Relaxed structures: ScPd2Ga

Films of ScPd2Ga were cut with (10-10) or (11-20) faces. Each has the bulk's composition, and bare surfaces. Indices refer to the conventional cell of the ordered crystal (P63/mmc). The in-plane lattice was held at the bulk's, and all atoms relaxed.

ScPd2Ga (P63/mmc), relaxed in r2SCAN+D3(BJ):
{"group": "P6_3/mmc", "cell": {"a": 4.255, "c": 8.504}, "sites": [["Ga", "2a", 0, 0, 0], ["Pd", "4f", "1/3", "2/3", 0.5855], ["Sc", "2c", "1/3", "2/3", 0.25]]}

The (10-10) surface of ScPd2Ga (P63/mmc), 11.1 Å film, relaxed in r2SCAN+D3(BJ):
24
Lattice="4.2554 0 0 0 8.5043 0 0 0 22.8322" pbc="T T F"
Pd 0 5.005 6.558
Pd 0 7.752 6.558
Sc 0 2.126 6.8
Ga 2.128 4.28 7.644
Ga 2.128 8.477 7.644
Sc 0 6.378 8.928
Pd 0 0.723 8.973
Pd 0 3.529 8.973
Sc 2.128 2.126 10.188
Pd 2.128 4.976 10.17
Pd 2.128 7.78 10.17
Ga 0 0 11.416
Ga 0 4.252 11.416
Sc 2.128 6.378 12.644
Pd 2.128 0.724 12.662
Pd 2.128 3.528 12.662
Sc 0 2.126 13.904
Pd 0 4.975 13.86
Pd 0 7.781 13.86
Ga 2.128 0.027 15.188
Ga 2.128 4.225 15.188
Sc 0 6.378 16.033
Pd 0 0.753 16.274
Pd 0 3.5 16.274

The (11-20) surface of ScPd2Ga (P63/mmc), 10.6 Å film, relaxed in r2SCAN:
40
Lattice="8.5622 0 0 0 7.4094 0 0 0 21.5149" pbc="T T F"
Pd 0.732 1.263 6.533
Pd 3.549 1.263 6.533
Ga 0 3.705 6.513
Ga 4.281 3.705 6.513
Pd 5.013 6.146 6.533
Pd 7.83 6.146 6.533
Sc 6.422 1.176 6.693
Sc 2.141 6.234 6.693
Ga 0 0 8.607
Ga 4.281 0 8.607
Sc 2.141 2.449 8.616
Pd 5.025 2.48 8.646
Pd 7.819 2.48 8.646
Pd 0.744 4.929 8.646
Pd 3.537 4.929 8.646
Sc 6.422 4.96 8.616
Pd 0.733 1.228 10.757
Pd 3.548 1.228 10.757
Sc 6.422 1.2 10.757
Ga 0 3.705 10.757
Ga 4.281 3.705 10.757
Sc 2.141 6.209 10.757
Pd 5.014 6.181 10.757
Pd 7.829 6.181 10.757
Ga 0 0 12.908
Ga 4.281 0 12.908
Sc 2.141 2.449 12.899
Pd 5.025 2.48 12.869
Pd 7.819 2.48 12.869
Pd 0.744 4.929 12.869
Pd 3.537 4.929 12.869
Sc 6.422 4.96 12.899
Sc 6.422 1.176 14.822
Sc 2.141 6.234 14.822
Pd 0.732 1.263 14.982
Pd 3.549 1.263 14.982
Ga 0 3.705 15.002
Ga 4.281 3.705 15.002
Pd 5.013 6.146 14.982
Pd 7.83 6.146 14.982

The (11-20) surface of ScPd2Ga (P63/mmc), 10.6 Å film, relaxed in PBEsol:
40
Lattice="8.476 0 0 0 7.3741 0 0 0 21.5149" pbc="T T F"
Ga 0 3.687 6.522
Ga 4.238 3.687 6.522
Pd 0.724 1.255 6.551
Pd 3.514 1.255 6.551
Pd 4.962 6.119 6.551
Pd 7.752 6.119 6.551
Sc 6.357 1.16 6.705
Sc 2.119 6.214 6.705
Ga 0 0 8.624
Ga 4.238 0 8.624
Sc 2.119 2.439 8.619
Sc 6.357 4.935 8.619
Pd 4.974 2.467 8.652
Pd 7.74 2.467 8.652
Pd 0.736 4.907 8.652
Pd 3.502 4.907 8.652
Pd 0.725 1.226 10.757
Pd 3.513 1.226 10.757
Sc 6.357 1.2 10.757
Ga 0 3.687 10.757
Ga 4.238 3.687 10.757
Pd 4.963 6.148 10.757
Pd 7.751 6.148 10.757
Sc 2.119 6.175 10.757
Ga 0 0 12.891
Ga 4.238 0 12.891
Sc 2.119 2.439 12.896
Pd 4.974 2.467 12.863
Pd 7.74 2.467 12.863
Pd 0.736 4.907 12.863
Pd 3.502 4.907 12.863
Sc 6.357 4.935 12.896
Sc 6.357 1.16 14.81
Sc 2.119 6.214 14.81
Pd 0.724 1.255 14.964
Pd 3.514 1.255 14.964
Ga 0 3.687 14.993
Ga 4.238 3.687 14.993
Pd 4.962 6.119 14.964
Pd 7.752 6.119 14.964

The (11-20) surface of ScPd2Ga (P63/mmc), 10.6 Å film, relaxed in r2SCAN+D3(BJ):
40
Lattice="8.5043 0 0 0 7.3707 0 0 0 21.5149" pbc="T T F"
Pd 0.728 1.256 6.535
Pd 3.524 1.256 6.535
Ga 0 3.685 6.512
Ga 4.252 3.685 6.512
Pd 4.981 6.114 6.535
Pd 7.776 6.114 6.535
Sc 6.378 1.187 6.685
Sc 2.126 6.184 6.685
Ga 0 0 8.61
Ga 4.252 0 8.61
Sc 2.126 2.434 8.623
Sc 6.378 4.937 8.623
Pd 4.99 2.468 8.65
Pd 7.766 2.468 8.65
Pd 0.738 4.903 8.65
Pd 3.514 4.903 8.65
Pd 0.728 1.222 10.757
Pd 3.524 1.222 10.757
Sc 6.378 1.198 10.757
Ga 0 3.685 10.757
Ga 4.252 3.685 10.757
Pd 4.98 6.149 10.757
Pd 7.776 6.149 10.757
Sc 2.126 6.173 10.757
Ga 0 0 12.905
Ga 4.252 0 12.905
Sc 2.126 2.434 12.892
Pd 4.99 2.468 12.865
Pd 7.766 2.468 12.865
Pd 0.738 4.903 12.865
Pd 3.514 4.903 12.865
Sc 6.378 4.937 12.892
Sc 6.378 1.187 14.83
Sc 2.126 6.184 14.83
Pd 0.728 1.256 14.98
Pd 3.524 1.256 14.98
Ga 0 3.685 15.003
Ga 4.252 3.685 15.003
Pd 4.981 6.114 14.98
Pd 7.776 6.114 14.98
